Relaxed structures: ScIn4GaN6

Biaxial strain was applied to ScIn4GaN6 in the (0001) plane. Positive strain is tensile. Indices refer to the conventional cell of the ordered crystal (P3m1). The atoms and the rest of the lattice relaxed, so that the only stress is the imposed one.

ScIn4GaN6 (P3m1), +0.5% biaxial strain in the (0001) plane, relaxed in LDA (VASP):
{"group": "P3m1", "cell": {"a": 3.471, "c": 16.45}, "sites": [["Ga", "1b", "1/3", "2/3", 0.3264], ["In", "1a", 0, 0, 0.4892], ["In", "1a", 0, 0, 0.8363], ["In", "1b", "1/3", "2/3", 0.0097], ["In", "1b", "1/3", "2/3", 0.6628], ["N", "1a", 0, 0, 0.0528], ["N", "1a", 0, 0, 0.3571], ["N", "1a", 0, 0, 0.7055], ["N", "1b", "1/3", "2/3", 0.2106], ["N", "1b", "1/3", "2/3", 0.532], ["N", "1b", "1/3", "2/3", 0.8789], ["Sc", "1a", 0, 0, 0.1787]]}

ScIn4GaN6 (P3m1), +1% biaxial strain in the (0001) plane, relaxed in LDA (VASP):
{"group": "P3m1", "cell": {"a": 3.488, "c": 16.37}, "sites": [["Ga", "1b", "1/3", "2/3", 0.3263], ["In", "1a", 0, 0, 0.4894], ["In", "1a", 0, 0, 0.8368], ["In", "1b", "1/3", "2/3", 0.0104], ["In", "1b", "1/3", "2/3", 0.6631], ["N", "1a", 0, 0, 0.0527], ["N", "1a", 0, 0, 0.3566], ["N", "1a", 0, 0, 0.7052], ["N", "1b", "1/3", "2/3", 0.21], ["N", "1b", "1/3", "2/3", 0.5315], ["N", "1b", "1/3", "2/3", 0.8787], ["Sc", "1a", 0, 0, 0.1792]]}

ScIn4GaN6 (P3m1), +1.5% biaxial strain in the (0001) plane, relaxed in LDA (VASP):
{"group": "P3m1", "cell": {"a": 3.505, "c": 16.288}, "sites": [["Ga", "1b", "1/3", "2/3", 0.3263], ["In", "1a", 0, 0, 0.4897], ["In", "1a", 0, 0, 0.8373], ["In", "1b", "1/3", "2/3", 0.011], ["In", "1b", "1/3", "2/3", 0.6635], ["N", "1a", 0, 0, 0.0525], ["N", "1a", 0, 0, 0.356], ["N", "1a", 0, 0, 0.7048], ["N", "1b", "1/3", "2/3", 0.2095], ["N", "1b", "1/3", "2/3", 0.531], ["N", "1b", "1/3", "2/3", 0.8785], ["Sc", "1a", 0, 0, 0.1798]]}

ScIn4GaN6 (P3m1), +1.5% biaxial strain in the (0001) plane, other dimensions held, relaxed in LDA (VASP):
{"group": "P3m1", "cell": {"a": 3.505, "c": 16.528}, "sites": [["Ga", "1b", "1/3", "2/3", 0.3261], ["In", "1a", 0, 0, 0.4894], ["In", "1a", 0, 0, 0.8365], ["In", "1b", "1/3", "2/3", 0.01], ["In", "1b", "1/3", "2/3", 0.663], ["N", "1a", 0, 0, 0.0528], ["N", "1a", 0, 0, 0.357], ["N", "1a", 0, 0, 0.7053], ["N", "1b", "1/3", "2/3", 0.2103], ["N", "1b", "1/3", "2/3", 0.5318], ["N", "1b", "1/3", "2/3", 0.8788], ["Sc", "1a", 0, 0, 0.1789]]}
